Relaxed structures: Ga4AlP2As3

Biaxial strain was applied to Ga4AlP2As3 in the (0001) plane. Positive strain is tensile. Indices refer to the conventional cell of the ordered crystal (R3m). The atoms and the rest of the lattice relaxed, so that the only stress is the imposed one.

Ga4AlP2As3 (R3m), relaxed in HSE06:
{"group": "R3m", "cell": {"a": 3.957, "c": 48.476}, "sites": [["Al", "3a", 0, 0, 0.1992], ["As", "3a", 0, 0, 0.0492], ["As", "3a", 0, 0, 0.2499], ["As", "3a", 0, 0, 0.4506], ["Ga", "3a", 0, 0, 0.4], ["Ga", "3a", 0, 0, 0.6008], ["Ga", "3a", 0, 0, 0.8015], ["Ga", "3a", 0, 0, 0.9985], ["P", "3a", 0, 0, 0.6497], ["P", "3a", 0, 0, 0.8505]]}

Ga4AlP2As3 (R3m), -3% biaxial strain in the (0001) plane, relaxed in HSE06:
{"group": "R3m", "cell": {"a": 3.838, "c": 49.162}, "sites": [["Al", "3a", 0, 0, 0.8004], ["As", "3a", 0, 0, 0.5498], ["As", "3a", 0, 0, 0.7505], ["As", "3a", 0, 0, 0.9512], ["Ga", "3a", 0, 0, 0.0011], ["Ga", "3a", 0, 0, 0.1981], ["Ga", "3a", 0, 0, 0.3986], ["Ga", "3a", 0, 0, 0.5996], ["P", "3a", 0, 0, 0.1499], ["P", "3a", 0, 0, 0.3506]]}

Ga4AlP2As3 (R3m), -3% biaxial strain in the (0001) plane, relaxed in PBEsol:
{"group": "R3m", "cell": {"a": 3.824, "c": 49.017}, "sites": [["Al", "3a", 0, 0, 0.8004], ["As", "3a", 0, 0, 0.5499], ["As", "3a", 0, 0, 0.7504], ["As", "3a", 0, 0, 0.9513], ["Ga", "3a", 0, 0, 0.0011], ["Ga", "3a", 0, 0, 0.1981], ["Ga", "3a", 0, 0, 0.3985], ["Ga", "3a", 0, 0, 0.5996], ["P", "3a", 0, 0, 0.1501], ["P", "3a", 0, 0, 0.3506]]}

Ga4AlP2As3 (R3m), -3% biaxial strain in the (0001) plane, relaxed in r2SCAN:
{"group": "R3m", "cell": {"a": 3.83, "c": 49.037}, "sites": [["Al", "3a", 0, 0, 0.8004], ["As", "3a", 0, 0, 0.5499], ["As", "3a", 0, 0, 0.7504], ["As", "3a", 0, 0, 0.9512], ["Ga", "3a", 0, 0, 0.0011], ["Ga", "3a", 0, 0, 0.1982], ["Ga", "3a", 0, 0, 0.3986], ["Ga", "3a", 0, 0, 0.5996], ["P", "3a", 0, 0, 0.15], ["P", "3a", 0, 0, 0.3506]]}

Ga4AlP2As3 (R3m), -1.5% biaxial strain in the (0001) plane, relaxed in HSE06:
{"group": "R3m", "cell": {"a": 3.897, "c": 48.809}, "sites": [["Al", "3a", 0, 0, 0.8006], ["As", "3a", 0, 0, 0.5496], ["As", "3a", 0, 0, 0.7503], ["As", "3a", 0, 0, 0.951], ["Ga", "3a", 0, 0, 0.0013], ["Ga", "3a", 0, 0, 0.1983], ["Ga", "3a", 0, 0, 0.3989], ["Ga", "3a", 0, 0, 0.5998], ["P", "3a", 0, 0, 0.1497], ["P", "3a", 0, 0, 0.3505]]}

Ga4AlP2As3 (R3m), -1.5% biaxial strain in the (0001) plane, relaxed in PBEsol:
{"group": "R3m", "cell": {"a": 3.883, "c": 48.641}, "sites": [["Al", "3a", 0, 0, 0.8006], ["As", "3a", 0, 0, 0.5497], ["As", "3a", 0, 0, 0.7502], ["As", "3a", 0, 0, 0.951], ["Ga", "3a", 0, 0, 0.0013], ["Ga", "3a", 0, 0, 0.1983], ["Ga", "3a", 0, 0, 0.3988], ["Ga", "3a", 0, 0, 0.5998], ["P", "3a", 0, 0, 0.1498], ["P", "3a", 0, 0, 0.3504]]}

Ga4AlP2As3 (R3m), -1.5% biaxial strain in the (0001) plane, relaxed in r2SCAN:
{"group": "R3m", "cell": {"a": 3.889, "c": 48.693}, "sites": [["Al", "3a", 0, 0, 0.8006], ["As", "3a", 0, 0, 0.5496], ["As", "3a", 0, 0, 0.7502], ["As", "3a", 0, 0, 0.951], ["Ga", "3a", 0, 0, 0.0013], ["Ga", "3a", 0, 0, 0.1984], ["Ga", "3a", 0, 0, 0.3988], ["Ga", "3a", 0, 0, 0.5998], ["P", "3a", 0, 0, 0.1498], ["P", "3a", 0, 0, 0.3504]]}

Ga4AlP2As3 (R3m), +1.5% biaxial strain in the (0001) plane, relaxed in HSE06:
{"group": "R3m", "cell": {"a": 4.016, "c": 48.164}, "sites": [["Al", "3a", 0, 0, 0.801], ["As", "3a", 0, 0, 0.5491], ["As", "3a", 0, 0, 0.7499], ["As", "3a", 0, 0, 0.9505], ["Ga", "3a", 0, 0, 0.0017], ["Ga", "3a", 0, 0, 0.1987], ["Ga", "3a", 0, 0, 0.3994], ["Ga", "3a", 0, 0, 0.6002], ["P", "3a", 0, 0, 0.1493], ["P", "3a", 0, 0, 0.3502]]}

Ga4AlP2As3 (R3m), +1.5% biaxial strain in the (0001) plane, relaxed in PBEsol:
{"group": "R3m", "cell": {"a": 4.001, "c": 47.953}, "sites": [["Al", "3a", 0, 0, 0.199], ["As", "3a", 0, 0, 0.0494], ["As", "3a", 0, 0, 0.2502], ["As", "3a", 0, 0, 0.4508], ["Ga", "3a", 0, 0, 0.3998], ["Ga", "3a", 0, 0, 0.6007], ["Ga", "3a", 0, 0, 0.8013], ["Ga", "3a", 0, 0, 0.9983], ["P", "3a", 0, 0, 0.6499], ["P", "3a", 0, 0, 0.8507]]}

Ga4AlP2As3 (R3m), +1.5% biaxial strain in the (0001) plane, relaxed in r2SCAN:
{"group": "R3m", "cell": {"a": 4.008, "c": 48.062}, "sites": [["Al", "3a", 0, 0, 0.199], ["As", "3a", 0, 0, 0.0495], ["As", "3a", 0, 0, 0.2501], ["As", "3a", 0, 0, 0.4508], ["Ga", "3a", 0, 0, 0.3998], ["Ga", "3a", 0, 0, 0.6007], ["Ga", "3a", 0, 0, 0.8013], ["Ga", "3a", 0, 0, 0.9984], ["P", "3a", 0, 0, 0.6499], ["P", "3a", 0, 0, 0.8507]]}

Ga4AlP2As3 (R3m), +3% biaxial strain in the (0001) plane, relaxed in HSE06:
{"group": "R3m", "cell": {"a": 4.075, "c": 47.872}, "sites": [["Al", "3a", 0, 0, 0.1988], ["As", "3a", 0, 0, 0.0496], ["As", "3a", 0, 0, 0.2502], ["As", "3a", 0, 0, 0.451], ["Ga", "3a", 0, 0, 0.3996], ["Ga", "3a", 0, 0, 0.6004], ["Ga", "3a", 0, 0, 0.8012], ["Ga", "3a", 0, 0, 0.9982], ["P", "3a", 0, 0, 0.6499], ["P", "3a", 0, 0, 0.8509]]}

Ga4AlP2As3 (R3m), +3% biaxial strain in the (0001) plane, relaxed in PBEsol:
{"group": "R3m", "cell": {"a": 4.06, "c": 47.639}, "sites": [["Al", "3a", 0, 0, 0.1988], ["As", "3a", 0, 0, 0.0496], ["As", "3a", 0, 0, 0.2504], ["As", "3a", 0, 0, 0.451], ["Ga", "3a", 0, 0, 0.3996], ["Ga", "3a", 0, 0, 0.6005], ["Ga", "3a", 0, 0, 0.8011], ["Ga", "3a", 0, 0, 0.9981], ["P", "3a", 0, 0, 0.65], ["P", "3a", 0, 0, 0.8509]]}

Ga4AlP2As3 (R3m), +3% biaxial strain in the (0001) plane, relaxed in r2SCAN:
{"group": "R3m", "cell": {"a": 4.067, "c": 47.775}, "sites": [["Al", "3a", 0, 0, 0.1988], ["As", "3a", 0, 0, 0.0497], ["As", "3a", 0, 0, 0.2503], ["As", "3a", 0, 0, 0.451], ["Ga", "3a", 0, 0, 0.3996], ["Ga", "3a", 0, 0, 0.6005], ["Ga", "3a", 0, 0, 0.8011], ["Ga", "3a", 0, 0, 0.9982], ["P", "3a", 0, 0, 0.65], ["P", "3a", 0, 0, 0.8508]]}

Ga4AlP2As3 (R3m), +3% biaxial strain in the (0001) plane, other dimensions held, relaxed in HSE06:
{"group": "R3m", "cell": {"a": 4.075, "c": 48.477}, "sites": [["Al", "3a", 0, 0, 0.199], ["As", "3a", 0, 0, 0.0495], ["As", "3a", 0, 0, 0.2501], ["As", "3a", 0, 0, 0.4509], ["Ga", "3a", 0, 0, 0.3998], ["Ga", "3a", 0, 0, 0.6005], ["Ga", "3a", 0, 0, 0.8013], ["Ga", "3a", 0, 0, 0.9983], ["P", "3a", 0, 0, 0.6498], ["P", "3a", 0, 0, 0.8508]]}

Ga4AlP2As3 (R3m), +3% biaxial strain in the (0001) plane, other dimensions held, relaxed in PBEsol:
{"group": "R3m", "cell": {"a": 4.06, "c": 48.287}, "sites": [["Al", "3a", 0, 0, 0.1989], ["As", "3a", 0, 0, 0.0495], ["As", "3a", 0, 0, 0.2502], ["As", "3a", 0, 0, 0.4509], ["Ga", "3a", 0, 0, 0.3997], ["Ga", "3a", 0, 0, 0.6006], ["Ga", "3a", 0, 0, 0.8012], ["Ga", "3a", 0, 0, 0.9982], ["P", "3a", 0, 0, 0.6499], ["P", "3a", 0, 0, 0.8507]]}

Ga4AlP2As3 (R3m), +3% biaxial strain in the (0001) plane, other dimensions held, relaxed in r2SCAN:
{"group": "R3m", "cell": {"a": 4.067, "c": 48.368}, "sites": [["Al", "3a", 0, 0, 0.199], ["As", "3a", 0, 0, 0.0495], ["As", "3a", 0, 0, 0.2502], ["As", "3a", 0, 0, 0.4509], ["Ga", "3a", 0, 0, 0.3997], ["Ga", "3a", 0, 0, 0.6006], ["Ga", "3a", 0, 0, 0.8012], ["Ga", "3a", 0, 0, 0.9983], ["P", "3a", 0, 0, 0.6498], ["P", "3a", 0, 0, 0.8507]]}
